Orthorhombic MgMn5Ir2 from first principles

The starting structure is that of Mn3Ir (P6_3/mmc), with 1/6 of the Mn replaced by Mg in one ordered arrangement.

PBE: plane-wave DFT (VASP), gave the structure
MACE-MPA-0: machine-learned potential, relaxed for itself
LAK: meta-GGA DFT (VASP), at the PBE geometry

Computing times, on virtual CPUs of a shared server
Method | k-points | One run
PBE (VASP) | 8×8×8 | 14 min on 16 CPUs
LAK (VASP) | 8×8×8 | 6.3 min on 12 CPUs
MACE-MPA-0 | n/a | under 1 s on 1 CPU
One run is the wall time to compute the 8-atom cell from scratch, at fixed geometry with those k-points, plus any analysis of its bands, orbitals and charges, which differs between methods.

The density of states is a broadened average over interpolated bands, and can be 20% or more from the value at the Fermi level itself. The formation energy's elemental references include antiferromagnetic fcc Mn. The spins were started parallel, and another order may lie lower.

Formation energy (eV/atom): MACE-MPA-0 gives −0.054
Spin moment per atom (μB): LAK gives 2.46
Volume per atom (Å³): MACE-MPA-0 gives 13.50
Bulk modulus (GPa): MACE-MPA-0 gives 90
Density of states at E_F (states/eV per atom): LAK gives 0.69

PBE in the program GPAW has no result, as it didn't converge within the allowed steps. AM05 in the program Quantum ESPRESSO has no result, as it failed a test of convergence.

At 0 K, MACE-MPA-0 finds no imaginary vibration in a supercell of 64 atoms.

Orthorhombic, Amm2 (No. 38), with a = 4.307 Å, b = 5.305 Å, c = 9.341 Å
Mg 2a (0, 0, 0.164)
Mn 4d (0, 0.244, 0.417), 4e (1/2, 0.264, 0.082), 2b (1/2, 0, 0.836)
Ir 2a (0, 0, 0.664), 2b (1/2, 0, 0.338)